Relaxed structures: Zn3P2

In Zn3P2, one P atom in 16 (site 2 of 3) was replaced by As or Se. All runs used one cell of 40 atoms, in which the atoms and the lattice relaxed.

As substituting for P (site 2 of 3) in Zn3P2 (P42/nmc), 1 in 16, relaxed in r2SCAN:
{"group": "Pmm2", "cell": {"a": 8.048, "b": 8.055, "c": 11.349}, "sites": [["As", "1c", 0.5, 0, 0.2491], ["P", "1a", 0, 0, 0.2464], ["P", "1a", 0, 0, 0.7535], ["P", "1b", 0, 0.5, 0.253], ["P", "1b", 0, 0.5, 0.7565], ["P", "1c", 0.5, 0, 0.7453], ["P", "1d", 0.5, 0.5, 0.2535], ["P", "1d", 0.5, 0.5, 0.7463], ["P", "4i", 0.2442, 0.2483, 0.5016], ["P", "4i", 0.2537, 0.2539, 0.9992], ["Zn", "2e", 0.2168, 0, 0.1059], ["Zn", "2e", 0.2466, 0, 0.648], ["Zn", "2e", 0.2725, 0, 0.3895], ["Zn", "2f", 0.2163, 0.5, 0.1135], ["Zn", "2f", 0.2539, 0.5, 0.8527], ["Zn", "2f", 0.2833, 0.5, 0.3927], ["Zn", "2g", 0, 0.2182, 0.8917], ["Zn", "2g", 0, 0.2479, 0.3516], ["Zn", "2g", 0, 0.2872, 0.6155], ["Zn", "2h", 0.5, 0.2159, 0.8849], ["Zn", "2h", 0.5, 0.2577, 0.1443], ["Zn", "2h", 0.5, 0.2837, 0.6061]]}

As substituting for P (site 2 of 3) in Zn3P2 (P42/nmc), 1 in 16, relaxed in PBEsol:
{"group": "Pmm2", "cell": {"a": 8.0, "b": 8.004, "c": 11.249}, "sites": [["As", "1c", 0.5, 0, 0.2509], ["P", "1a", 0, 0, 0.2479], ["P", "1a", 0, 0, 0.7514], ["P", "1b", 0, 0.5, 0.2526], ["P", "1b", 0, 0.5, 0.7573], ["P", "1c", 0.5, 0, 0.7446], ["P", "1d", 0.5, 0.5, 0.2513], ["P", "1d", 0.5, 0.5, 0.7478], ["P", "4i", 0.2454, 0.2504, 0.5018], ["P", "4i", 0.2522, 0.2521, 0.9991], ["Zn", "2e", 0.2203, 0, 0.1087], ["Zn", "2e", 0.247, 0, 0.6444], ["Zn", "2e", 0.267, 0, 0.3894], ["Zn", "2f", 0.2209, 0.5, 0.1141], ["Zn", "2f", 0.2537, 0.5, 0.856], ["Zn", "2f", 0.2794, 0.5, 0.3891], ["Zn", "2g", 0, 0.2219, 0.8885], ["Zn", "2g", 0, 0.2487, 0.3546], ["Zn", "2g", 0, 0.2838, 0.6166], ["Zn", "2h", 0.5, 0.2196, 0.8841], ["Zn", "2h", 0.5, 0.2561, 0.1415], ["Zn", "2h", 0.5, 0.2792, 0.6093]]}

Se substituting for P (site 2 of 3) in Zn3P2 (P42/nmc), 1 in 16, relaxed in r2SCAN:
{"group": "Pmm2", "cell": {"a": 8.042, "b": 8.108, "c": 11.312}, "sites": [["P", "1a", 0, 0, 0.2451], ["P", "1a", 0, 0, 0.7489], ["P", "1b", 0, 0.5, 0.2548], ["P", "1c", 0.5, 0, 0.2424], ["P", "1c", 0.5, 0, 0.7448], ["P", "1d", 0.5, 0.5, 0.2515], ["P", "1d", 0.5, 0.5, 0.7449], ["P", "4i", 0.2473, 0.245, 0.4977], ["P", "4i", 0.2551, 0.2557, 0.9989], ["Se", "1b", 0, 0.5, 0.7483], ["Zn", "2e", 0.2232, 0, 0.11], ["Zn", "2e", 0.251, 0, 0.6437], ["Zn", "2e", 0.285, 0, 0.385], ["Zn", "2f", 0.217, 0.5, 0.116], ["Zn", "2f", 0.2622, 0.5, 0.8615], ["Zn", "2f", 0.282, 0.5, 0.3927], ["Zn", "2g", 0, 0.1827, 0.9125], ["Zn", "2g", 0, 0.2461, 0.3506], ["Zn", "2g", 0, 0.2612, 0.6115], ["Zn", "2h", 0.5, 0.2142, 0.8828], ["Zn", "2h", 0.5, 0.2537, 0.1467], ["Zn", "2h", 0.5, 0.2874, 0.6038]]}

Se substituting for P (site 2 of 3) in Zn3P2 (P42/nmc), 1 in 16, relaxed in PBEsol:
{"group": "Pmm2", "cell": {"a": 7.994, "b": 8.061, "c": 11.218}, "sites": [["P", "1a", 0, 0, 0.2452], ["P", "1a", 0, 0, 0.7476], ["P", "1b", 0, 0.5, 0.2553], ["P", "1c", 0.5, 0, 0.2437], ["P", "1c", 0.5, 0, 0.7444], ["P", "1d", 0.5, 0.5, 0.2503], ["P", "1d", 0.5, 0.5, 0.7451], ["P", "4i", 0.2478, 0.2461, 0.4976], ["P", "4i", 0.2549, 0.2552, 0.9991], ["Se", "1b", 0, 0.5, 0.749], ["Zn", "2e", 0.2266, 0, 0.1112], ["Zn", "2e", 0.2512, 0, 0.6408], ["Zn", "2e", 0.2797, 0, 0.3837], ["Zn", "2f", 0.2205, 0.5, 0.1173], ["Zn", "2f", 0.2615, 0.5, 0.863], ["Zn", "2f", 0.2788, 0.5, 0.3905], ["Zn", "2g", 0, 0.1819, 0.9122], ["Zn", "2g", 0, 0.2459, 0.353], ["Zn", "2g", 0, 0.2599, 0.6126], ["Zn", "2h", 0.5, 0.2187, 0.8811], ["Zn", "2h", 0.5, 0.2525, 0.1447], ["Zn", "2h", 0.5, 0.2822, 0.6062]]}
